Relaxed structures: YRhAu2

In YRhAu2, every Rh atom was replaced by Cu, Ag or Pt. Each began in the structure of YRhAu2, and the atoms and the lattice relaxed within its symmetry.

YRhAu2 (P4/mmm), relaxed in optB86b-vdW (VASP):
{"group": "P4/mmm", "cell": {"a": 4.075, "c": 4.338}, "sites": [["Au", "2e", 0, 0.5, 0.5], ["Rh", "1c", 0.5, 0.5, 0], ["Y", "1a", 0, 0, 0]]}

YRhAu2 (P4/mmm), relaxed in TM (VASP):
{"group": "P4/mmm", "cell": {"a": 4.056, "c": 4.324}, "sites": [["Au", "2e", 0, 0.5, 0.5], ["Rh", "1c", 0.5, 0.5, 0], ["Y", "1a", 0, 0, 0]]}

YRhAu2 (P4/mmm), relaxed in LAK (VASP):
{"group": "P4/mmm", "cell": {"a": 4.192, "c": 4.41}, "sites": [["Au", "2e", 0, 0.5, 0.5], ["Rh", "1c", 0.5, 0.5, 0], ["Y", "1a", 0, 0, 0]]}

YCuAu2 (P4/mmm), unstable to distortion according to a learned potential, relaxed in PBEsol (our DFT code):
{"group": "P4/mmm", "cell": {"a": 4.297, "c": 4.0}, "sites": [["Au", "2e", 0, 0.5, 0.5], ["Cu", "1c", 0.5, 0.5, 0], ["Y", "1a", 0, 0, 0]]}

YCuAu2 (P4/mmm), unstable to distortion according to a learned potential, relaxed in optB86b-vdW (VASP):
{"group": "P4/mmm", "cell": {"a": 4.34, "c": 4.023}, "sites": [["Au", "2e", 0, 0.5, 0.5], ["Cu", "1c", 0.5, 0.5, 0], ["Y", "1a", 0, 0, 0]]}

YCuAu2 (P4/mmm), unstable to distortion according to a learned potential, relaxed in TM (VASP):
{"group": "P4/mmm", "cell": {"a": 4.294, "c": 4.023}, "sites": [["Au", "2e", 0, 0.5, 0.5], ["Cu", "1c", 0.5, 0.5, 0], ["Y", "1a", 0, 0, 0]]}

YCuAu2 (P4/mmm), unstable to distortion according to a learned potential, relaxed in HSE06 (our DFT code):
{"group": "P4/mmm", "cell": {"a": 4.405, "c": 4.005}, "sites": [["Au", "2e", 0, 0.5, 0.5], ["Cu", "1c", 0.5, 0.5, 0], ["Y", "1a", 0, 0, 0]]}

YAgAu2 (P4/mmm), unstable to distortion according to a learned potential, relaxed in PBEsol (our DFT code):
{"group": "P4/mmm", "cell": {"a": 4.455, "c": 3.958}, "sites": [["Ag", "1c", 0.5, 0.5, 0], ["Au", "2e", 0, 0.5, 0.5], ["Y", "1a", 0, 0, 0]]}

YAgAu2 (P4/mmm), unstable to distortion according to a learned potential, relaxed in optB86b-vdW (VASP):
{"group": "P4/mmm", "cell": {"a": 4.498, "c": 3.979}, "sites": [["Ag", "1c", 0.5, 0.5, 0], ["Au", "2e", 0, 0.5, 0.5], ["Y", "1a", 0, 0, 0]]}

YAgAu2 (P4/mmm), unstable to distortion according to a learned potential, relaxed in TM (VASP):
{"group": "P4/mmm", "cell": {"a": 4.455, "c": 3.996}, "sites": [["Ag", "1c", 0.5, 0.5, 0], ["Au", "2e", 0, 0.5, 0.5], ["Y", "1a", 0, 0, 0]]}

YAgAu2 (P4/mmm), unstable to distortion according to a learned potential, relaxed in HSE06 (our DFT code):
{"group": "P4/mmm", "cell": {"a": 4.539, "c": 4.006}, "sites": [["Ag", "1c", 0.5, 0.5, 0], ["Au", "2e", 0, 0.5, 0.5], ["Y", "1a", 0, 0, 0]]}

YPtAu2 (P4/mmm), unstable to distortion according to a learned potential, relaxed in PBEsol (our DFT code):
{"group": "P4/mmm", "cell": {"a": 4.14, "c": 4.303}, "sites": [["Au", "2e", 0, 0.5, 0.5], ["Pt", "1c", 0.5, 0.5, 0], ["Y", "1a", 0, 0, 0]]}

YPtAu2 (P4/mmm), unstable to distortion according to a learned potential, relaxed in optB86b-vdW (VASP):
{"group": "P4/mmm", "cell": {"a": 4.161, "c": 4.363}, "sites": [["Au", "2e", 0, 0.5, 0.5], ["Pt", "1c", 0.5, 0.5, 0], ["Y", "1a", 0, 0, 0]]}

YPtAu2 (P4/mmm), unstable to distortion according to a learned potential, relaxed in TM (VASP):
{"group": "P4/mmm", "cell": {"a": 4.156, "c": 4.304}, "sites": [["Au", "2e", 0, 0.5, 0.5], ["Pt", "1c", 0.5, 0.5, 0], ["Y", "1a", 0, 0, 0]]}

YPtAu2 (P4/mmm), unstable to distortion according to a learned potential, relaxed in LAK (VASP):
{"group": "P4/mmm", "cell": {"a": 4.221, "c": 4.566}, "sites": [["Au", "2e", 0, 0.5, 0.5], ["Pt", "1c", 0.5, 0.5, 0], ["Y", "1a", 0, 0, 0]]}

YPtAu2 (P4/mmm), unstable to distortion according to a learned potential, relaxed in HSE06 (our DFT code):
{"group": "P4/mmm", "cell": {"a": 4.081, "c": 4.581}, "sites": [["Au", "2e", 0, 0.5, 0.5], ["Pt", "1c", 0.5, 0.5, 0], ["Y", "1a", 0, 0, 0]]}

YAgAu2 (P4/mmm), held on the lattice of YRhAu2, relaxed in r2SCAN (our DFT code):
{"group": "P4/mmm", "cell": {"a": 4.076, "c": 4.357}, "sites": [["Ag", "1c", 0.5, 0.5, 0], ["Au", "2e", 0, 0.5, 0.5], ["Y", "1a", 0, 0, 0]]}

YAgAu2 (P4/mmm), held on the lattice of YRhAu2, relaxed in PBEsol (our DFT code):
{"group": "P4/mmm", "cell": {"a": 4.037, "c": 4.314}, "sites": [["Ag", "1c", 0.5, 0.5, 0], ["Au", "2e", 0, 0.5, 0.5], ["Y", "1a", 0, 0, 0]]}

YAgAu2 (P4/mmm), held on the lattice of YRhAu2, relaxed in optB86b-vdW (VASP):
{"group": "P4/mmm", "cell": {"a": 4.075, "c": 4.338}, "sites": [["Ag", "1c", 0.5, 0.5, 0], ["Au", "2e", 0, 0.5, 0.5], ["Y", "1a", 0, 0, 0]]}

YAgAu2 (P4/mmm), held on the lattice of YRhAu2, relaxed in TM (VASP):
{"group": "P4/mmm", "cell": {"a": 4.057, "c": 4.324}, "sites": [["Ag", "1c", 0.5, 0.5, 0], ["Au", "2e", 0, 0.5, 0.5], ["Y", "1a", 0, 0, 0]]}

YAgAu2 (P4/mmm), held on the lattice of YRhAu2, relaxed in HSE06 (our DFT code):
{"group": "P4/mmm", "cell": {"a": 4.07, "c": 4.358}, "sites": [["Ag", "1c", 0.5, 0.5, 0], ["Au", "2e", 0, 0.5, 0.5], ["Y", "1a", 0, 0, 0]]}
